Relaxed structures: TiNiGe2

Films of TiNiGe2 were cut with (100) or (101) faces. Each has the bulk's composition, and bare surfaces. Indices refer to the conventional cell of the ordered crystal (P4/nmm). The in-plane lattice was held at the bulk's, and all atoms relaxed.

TiNiGe2 (P4/nmm), relaxed in r2SCAN:
{"group": "P4/nmm", "origin": 2, "cell": {"a": 3.691, "c": 8.496}, "sites": [["Ge", "2b", 0.25, 0.75, 0.5], ["Ge", "2c", 0.25, 0.25, 0.1742], ["Ni", "2a", 0.25, 0.75, 0], ["Ti", "2c", 0.25, 0.25, 0.7419]]}

TiNiGe2 (P4/nmm), relaxed in r2SCAN+rVV10:
{"group": "P4/nmm", "origin": 2, "cell": {"a": 3.68, "c": 8.46}, "sites": [["Ge", "2b", 0.25, 0.75, 0.5], ["Ge", "2c", 0.25, 0.25, 0.1751], ["Ni", "2a", 0.25, 0.75, 0], ["Ti", "2c", 0.25, 0.25, 0.7422]]}

The (100) surface of TiNiGe2 (P4/nmm), 11.0 Å film, relaxed in r2SCAN:
24
Lattice="3.6914 0 0 0 8.4956 0 0 0 22.1943" pbc="T T F"
Ge 1.846 7.366 6.293
Ge 0 4.137 6.407
Ni 0 0.103 6.701
Ti 1.846 2.04 6.659
Ti 0 6.331 8.147
Ge 1.846 4.264 8.176
Ni 1.846 0.013 8.411
Ge 0 1.565 8.461
Ge 1.846 6.97 10.139
Ti 1.846 2.22 10.249
Ge 0 4.27 10.159
Ni 0 8.476 10.222
Ti 0 6.275 11.945
Ni 1.846 0.02 11.972
Ge 1.846 4.226 12.035
Ge 0 1.526 12.055
Ge 1.846 6.93 13.733
Ni 0 8.483 13.783
Ti 1.846 2.165 14.047
Ge 0 4.232 14.018
Ti 0 6.456 15.535
Ni 1.846 8.392 15.494
Ge 1.846 4.359 15.787
Ge 0 1.129 15.901

The (100) surface of TiNiGe2 (P4/nmm), 11.0 Å film, relaxed in PBEsol:
24
Lattice="3.6777 0 0 0 8.3878 0 0 0 22.1943" pbc="T T F"
Ge 1.839 7.167 6.313
Ge 0 4.098 6.41
Ni 0 0.068 6.694
Ti 1.839 2.005 6.666
Ge 1.839 4.218 8.195
Ti 0 6.273 8.215
Ni 1.839 0.005 8.398
Ge 0 1.571 8.446
Ge 1.839 6.855 10.148
Ti 1.839 2.171 10.239
Ge 0 4.21 10.157
Ni 0 8.374 10.215
Ni 1.839 0.013 11.979
Ge 0 1.533 12.047
Ge 1.839 4.177 12.037
Ti 0 6.217 11.956
Ge 1.839 6.817 13.748
Ni 0 8.383 13.796
Ti 1.839 2.115 13.979
Ge 0 4.17 14
Ti 0 6.383 15.528
Ni 1.839 8.32 15.5
Ge 1.839 4.289 15.784
Ge 0 1.221 15.881

The (100) surface of TiNiGe2 (P4/nmm), 11.0 Å film, relaxed in r2SCAN+rVV10:
24
Lattice="3.6802 0 0 0 8.4597 0 0 0 22.1943" pbc="T T F"
Ge 1.84 7.318 6.303
Ge 0 4.123 6.412
Ni 0 0.1 6.709
Ti 1.84 2.027 6.657
Ge 1.84 4.245 8.186
Ti 0 6.307 8.167
Ni 1.84 0.012 8.416
Ge 0 1.566 8.463
Ge 1.84 6.934 10.142
Ti 1.84 2.207 10.249
Ge 0 4.251 10.159
Ni 0 8.442 10.223
Ti 0 6.253 11.945
Ni 1.84 0.018 11.972
Ge 1.84 4.208 12.035
Ge 0 1.525 12.052
Ge 1.84 6.894 13.731
Ni 0 8.448 13.779
Ti 1.84 2.152 14.028
Ge 0 4.215 14.009
Ti 0 6.433 15.537
Ni 1.84 8.36 15.485
Ge 1.84 4.337 15.782
Ge 0 1.141 15.891

The (101) surface of TiNiGe2 (P4/nmm), 10.1 Å film, relaxed in r2SCAN:
24
Lattice="9.2628 0 0 0 3.6914 0 0 0 22.6207" pbc="T T F"
Ge 7.215 0 6.456
Ge 3.743 0 6.89
Ni 8.275 1.846 7.15
Ti 5.798 1.846 7.992
Ti 1.203 0 8.084
Ge 3.151 1.846 8.554
Ni 7.684 0 8.812
Ge 9.103 1.846 9.332
Ge 5.579 0 9.881
Ge 2.391 0 10.463
Ni 7.003 1.846 10.474
Ti 9.018 0 11.298
Ti 4.28 1.846 11.323
Ni 6.295 0 12.146
Ge 1.644 1.846 12.158
Ge 7.719 1.846 12.74
Ge 4.195 0 13.289
Ni 5.614 1.846 13.809
Ge 0.884 0 14.066
Ti 2.832 1.846 14.537
Ti 7.5 0 14.629
Ni 5.023 0 15.471
Ge 0.292 1.846 15.731
Ge 6.083 1.846 16.165

The (101) surface of TiNiGe2 (P4/nmm), 10.1 Å film, relaxed in PBEsol:
24
Lattice="9.1586 0 0 0 3.6777 0 0 0 22.6207" pbc="T T F"
Ge 7.177 0 6.482
Ge 3.778 0 6.897
Ni 8.275 1.839 7.192
Ti 5.793 1.839 8.005
Ti 1.178 0 8.055
Ge 3.127 1.839 8.557
Ni 7.638 0 8.837
Ge 9.066 1.839 9.389
Ge 5.501 0 9.861
Ge 2.369 0 10.449
Ni 6.932 1.839 10.483
Ti 8.904 0 11.313
Ti 4.245 1.839 11.307
Ni 6.216 0 12.137
Ge 1.621 1.839 12.172
Ge 7.647 1.839 12.76
Ge 4.083 0 13.231
Ni 5.51 1.839 13.784
Ge 0.863 0 14.064
Ti 7.355 0 14.616
Ti 2.812 1.839 14.565
Ni 4.874 0 15.429
Ge 0.211 1.839 15.724
Ge 5.972 1.839 16.139

The (101) surface of TiNiGe2 (P4/nmm), 10.1 Å film, relaxed in r2SCAN+rVV10:
24
Lattice="9.2255 0 0 0 3.6802 0 0 0 22.6207" pbc="T T F"
Ge 7.227 0 6.465
Ge 3.742 0 6.896
Ni 8.284 1.84 7.174
Ti 5.793 1.84 7.991
Ti 1.194 0 8.072
Ge 3.144 1.84 8.562
Ni 7.665 0 8.826
Ge 9.084 1.84 9.357
Ge 5.556 0 9.876
Ge 2.38 0 10.459
Ni 6.977 1.84 10.479
Ti 8.98 0 11.308
Ti 4.264 1.84 11.313
Ni 6.268 0 12.142
Ge 1.638 1.84 12.161
Ge 7.688 1.84 12.745
Ge 4.16 0 13.264
Ni 5.58 1.84 13.795
Ge 0.875 0 14.059
Ti 2.824 1.84 14.549
Ti 7.452 0 14.63
Ni 4.961 0 15.446
Ge 0.277 1.84 15.725
Ge 6.017 1.84 16.156
